Relaxed structures: BaSr2Ti3O9

The amount of Ni in BaSr2Ti3O9 was varied, by putting it in place of one Ti atom (site 1 of 2) in cells of 45 and 30 atoms. In each cell the atoms and the lattice relaxed.

Ni substituting for Ti (site 1 of 2) in BaSr2Ti3O9 (P-3m1), 11.1% Ni, relaxed in PBE (VASP):
{"group": "R-3", "cell": {"a": 9.714, "c": 20.56}, "sites": [["Ba", "3a", 0, 0, 0], ["Ba", "6c", 0, 0, 0.3359], ["Ni", "3b", 0, 0, 0.5], ["O", "9e", 0, 0.5, 0], ["O", "18f", 0.0002, 0.1658, 0.5529], ["O", "18f", 0.0002, 0.8311, 0.7787], ["O", "18f", 0.0003, 0.4958, 0.6661], ["O", "18f", 0.0027, 0.8338, 0.1127], ["Sr", "18f", 0.0005, 0.6759, 0.5537], ["Ti", "6c", 0, 0, 0.1651], ["Ti", "18f", 0.0019, 0.6726, 0.723]]}

Ni substituting for Ti (site 1 of 2) in BaSr2Ti3O9 (P-3m1), 16.7% Ni, relaxed in PBE (VASP):
{"group": "P-3m1", "cell": {"a": 5.591, "c": 13.654}, "sites": [["Ba", "2c", 0, 0, 0.2455], ["Ni", "1a", 0, 0, 0], ["O", "6i", 0.0022, 0.5011, 0.7518], ["O", "6i", 0.1661, 0.3322, 0.9214], ["O", "6i", 0.1684, 0.3367, 0.4178], ["Sr", "2d", "1/3", "2/3", 0.0787], ["Sr", "2d", "1/3", "2/3", 0.5835], ["Ti", "1b", 0, 0, 0.5], ["Ti", "2d", "1/3", "2/3", 0.3331], ["Ti", "2d", "1/3", "2/3", 0.837]]}
